Computed properties of MgNbRuIr (F-43m)

This crystal was derived from MgTaRuIr (F-43m) by replacing Ta by Nb.

The geometry is from r2SCAN (VASP, 450 eV cutoff) under symmetry constraints. Values from PBEsol (Quantum ESPRESSO) follow a separate relaxation.

Computing times, on virtual CPUs of a shared Intel Xeon server
Method | k-points | One run
r2SCAN (VASP) | 10×10×10 | not given
PBEsol (Quantum ESPRESSO) | 10×10×10 | 2.1 min on 1 CPU
mTASK (VASP) | 10×10×10 | not given
TPSS (VASP) | 10×10×10 | not given
HSE06 (Quantum ESPRESSO) | 5×5×5 | 12 min on 16 CPUs
PBEsol+DMFT (w2dynamics) | 16×16×16 | not given
One run is the wall time to compute the 4-atom cell from scratch, at fixed geometry with those k-points, plus any analysis of its bands, orbitals and charges, which differs between methods. DMFT's k-points and times are for primitive cells, which can have fewer atoms, and one run covers its bands and all the iterations of its loop.

The thermal expansion is from quasi-harmonic theory to first order, for the perfect crystal. Against 74 measured crystals, r2SCAN's mean coefficient was typically 10% off, and one time in ten 30% or more. PBEsol's was no worse, at 9% and 21%. The phonons were computed in supercells, with k-meshes of their own. The learned potential's expansion is only a rough guide: typically 10% off PBEsol's, and at times a third or more. The heat capacity is that of harmonic phonons and any free electrons at the static lattice, with the work of expansion. Against 65 measured crystals, the heat capacity in r2SCAN or PBEsol was typically 1.5% off, and one time in ten 5% or more.

data_MgNbRuIr
_symmetry_space_group_name_H-M 'F-43m'
_symmetry_Int_Tables_number 216
_cell_length_a 6.244
_cell_length_b 6.244
_cell_length_c 6.244
_cell_angle_alpha 90
_cell_angle_beta 90
_cell_angle_gamma 90
loop_
_atom_site_label
_atom_site_fract_x
_atom_site_fract_y
_atom_site_fract_z
Mg1 0 0 0
Ru1 0.25 0.25 0.25
Nb1 0 0 0.5
Ir1 0.25 0.25 0.75

Method | Formation energy (eV/atom) | Volume per atom (Å³) | Mean linear thermal expansion coefficient at 300 K (10⁻⁶/K) | Heat capacity at constant pressure at 300 K (J/(K·mol of atoms))
r2SCAN | −0.562 | 15.22 | 6.46 | 23.0
PBEsol | −0.420 | 14.97 | 6.63 | 23.0

It has no band gap in r2SCAN. The hybrid HSEsol in the program VASP has no result, as it failed a test of convergence. Dynamical mean-field theory (PBEsol+DMFT in w2dynamics; U = 3 eV and J = 0.48 eV on Nb d; U = 4.7 eV and J = 0.62 eV on Ru d) describes the paramagnet at 600 K. Such results depend on U and J. The paramagnet is a semimetal, or has a gap too narrow to survive at this temperature. It has no large unscreened d moment.

At 0 K, r2SCAN finds no imaginary vibration at the zone centre.